Relaxed structures: MgZn4S5

Biaxial strain was applied to MgZn4S5 in the (0001) plane. Positive strain is tensile. Indices refer to the conventional cell of the ordered crystal (R3m). The atoms and the rest of the lattice relaxed, so that the only stress is the imposed one.

MgZn4S5 (R3m), -3% biaxial strain in the (0001) plane, relaxed in PBEsol (VASP):
{"group": "R3m", "cell": {"a": 3.708, "c": 48.036}, "sites": [["Mg", "3a", 0, 0, 0.5325], ["S", "3a", 0, 0, 0.0827], ["S", "3a", 0, 0, 0.22], ["S", "3a", 0, 0, 0.4816], ["S", "3a", 0, 0, 0.6839], ["S", "3a", 0, 0, 0.9519], ["Zn", "3a", 0, 0, 0.1307], ["Zn", "3a", 0, 0, 0.268], ["Zn", "3a", 0, 0, 0.732], ["Zn", "3a", 0, 0, 0.9999]]}

MgZn4S5 (R3m), -1.5% biaxial strain in the (0001) plane, relaxed in PBEsol (VASP):
{"group": "R3m", "cell": {"a": 3.766, "c": 47.545}, "sites": [["Mg", "3a", 0, 0, 0.5328], ["S", "3a", 0, 0, 0.0824], ["S", "3a", 0, 0, 0.2196], ["S", "3a", 0, 0, 0.4813], ["S", "3a", 0, 0, 0.6836], ["S", "3a", 0, 0, 0.9516], ["Zn", "3a", 0, 0, 0.0002], ["Zn", "3a", 0, 0, 0.131], ["Zn", "3a", 0, 0, 0.2683], ["Zn", "3a", 0, 0, 0.7324]]}

MgZn4S5 (R3m), +1.5% biaxial strain in the (0001) plane, relaxed in PBEsol (VASP):
{"group": "R3m", "cell": {"a": 3.88, "c": 46.608}, "sites": [["Mg", "3a", 0, 0, 0.5335], ["S", "3a", 0, 0, 0.0819], ["S", "3a", 0, 0, 0.2189], ["S", "3a", 0, 0, 0.4808], ["S", "3a", 0, 0, 0.683], ["S", "3a", 0, 0, 0.9509], ["Zn", "3a", 0, 0, 0.0008], ["Zn", "3a", 0, 0, 0.1318], ["Zn", "3a", 0, 0, 0.2687], ["Zn", "3a", 0, 0, 0.733]]}

MgZn4S5 (R3m), +3% biaxial strain in the (0001) plane, relaxed in PBEsol (VASP):
{"group": "R3m", "cell": {"a": 3.938, "c": 46.149}, "sites": [["Mg", "3a", 0, 0, 0.4662], ["S", "3a", 0, 0, 0.0494], ["S", "3a", 0, 0, 0.3173], ["S", "3a", 0, 0, 0.5194], ["S", "3a", 0, 0, 0.7816], ["S", "3a", 0, 0, 0.9183], ["Zn", "3a", 0, 0, 0.2667], ["Zn", "3a", 0, 0, 0.7311], ["Zn", "3a", 0, 0, 0.8678], ["Zn", "3a", 0, 0, 0.9989]]}

MgZn4S5 (R3m), +3% biaxial strain in the (0001) plane, other dimensions held, relaxed in PBEsol (VASP):
{"group": "R3m", "cell": {"a": 3.938, "c": 47.075}, "sites": [["Mg", "3a", 0, 0, 0.4664], ["S", "3a", 0, 0, 0.0491], ["S", "3a", 0, 0, 0.317], ["S", "3a", 0, 0, 0.5192], ["S", "3a", 0, 0, 0.7812], ["S", "3a", 0, 0, 0.9181], ["Zn", "3a", 0, 0, 0.267], ["Zn", "3a", 0, 0, 0.7313], ["Zn", "3a", 0, 0, 0.8682], ["Zn", "3a", 0, 0, 0.9992]]}
